Tetragonal Y4Au3Li from first principles

Y4Au3Li was built from Y4Au3Zn (P4/mmm) by replacing Zn by Li.

How was it computed?
We optimised the atoms and lattice with plane-wave r2SCAN, keeping the symmetry. For comparison we relaxed it with the hybrid HSE06, PBEsol and the machine-learned potential PET-MAD-S 1.6.

Computing times, on virtual CPUs of a shared AMD EPYC server
Method | k-points | One run
r2SCAN | 10×10×3 | 54 s on 1 CPU
PBEsol | 10×10×3 | 37 s on 1 CPU
HSE06 | 8×8×3 | 34 s on 6 CPUs
PET-MAD-S 1.6 | n/a | under 1 s on 1 CPU
One run is the wall time to compute the 8-atom cell from scratch, at fixed geometry with those k-points, plus any analysis of its bands, orbitals and charges, which differs between methods.

HSE06 tends to make a metal's bands too wide and its moments too large, so a GGA is often nearer to measurement. The density of states is a broadened average over interpolated bands, and can be 20% or more from the value at the Fermi level itself.

What does the calculation predict?
Property | r2SCAN | HSE06 | PBEsol | PET-MAD-S 1.6
Formation energy (eV/atom) | −0.696 | −0.677 | −0.639 | −0.683
Volume per atom (Å³) | 23.76 | 23.80 | 22.94 | 23.56
Bulk modulus (GPa) | n/a | n/a | 65 | 64
Density of states at E_F (states/eV per atom) | 0.57 | 0.47 | 0.69 | n/a
Shear modulus (GPa) | n/a | n/a | 32 | 27
Debye temperature from elasticity (K) | n/a | n/a | 224 | 209
Highest phonon at Γ (cm⁻¹) | 326 | 332 | 329 | 337

It has no band gap in r2SCAN, and the states at the Fermi level are mainly Y d. It has none in HSE06 either.

What is known of its stability?
At 0 K, r2SCAN finds no imaginary vibration at the zone centre.

Where are the atoms?
The crystal is tetragonal (P4/mmm). Its primitive cell in POSCAR format:
Y4Au3Li
1.0
3.6287 0 0
0 3.6287 0
0 0 14.4338
Li Y Au
1 4 3
Direct
0.5 0.5 0.5
0 0 0.1218
0 0 0.8782
0 0 0.3628
0 0 0.6372
0.5 0.5 0
0.5 0.5 0.2527
0.5 0.5 0.7473